Computed properties of Cd4MgS3Te2 (I4mm)

This crystal was built from Pb4SnS3Te2 (I4mm; itself made from Pb4SnS5 by substitution) by replacing Pb by Cd, then replacing Sn by Mg.

We optimised the atoms and lattice with plane-wave LDA in VASP, keeping the symmetry. For comparison we relaxed it with the machine-learned potential MACE-MPA-0.

Computing times, on virtual CPUs of a shared server
Method | k-points | One run
LDA (VASP) | 8×8×8 | 2.7 min on 2 CPUs
MACE-MPA-0 | n/a | under 1 s on 1 CPU
One run is the wall time to compute the 10-atom cell from scratch, at fixed geometry with those k-points, plus any analysis of its bands, orbitals and charges, which differs between methods.

A machine-learned potential finds that this structure, once disturbed, distorts and gains at least 161 meV per atom. The density of states is a broadened average over interpolated bands, and can be 20% or more from the value at the Fermi level itself. The formation energy's elemental references include the S8 molecule.

Property | LDA | MACE-MPA-0
Formation energy (eV/atom) | −0.571 | −0.537
Volume per atom (Å³) | 22.19 | 24.51
Density of states at E_F (states/eV per atom) | 0.13 | n/a

It has no band gap in LDA, and the states at the Fermi level are mainly Te p and Cd s.

At 0 K, MACE-MPA-0 finds it unstable, with imaginary vibration at the zone centre (down to 118i cm⁻¹).

The crystal is tetragonal (I4mm). Its primitive cell in fractional coordinates:
a, b, c = 3.94, 3.94, 14.563 Å; α, β, γ = 97.78°, 82.22°, 90°
S 0.5093 0.4907 0.9814
S 0.69 0.31 0.62
S 0.0987 0.9013 0.8026
Mg 0.0109 0.9891 0.9782
Te 0.9045 0.0955 0.191
Te 0.2963 0.7037 0.4074
Cd 0.418 0.582 0.164
Cd 0.7817 0.2183 0.4367
Cd 0.1911 0.8089 0.6178
Cd 0.5996 0.4004 0.8009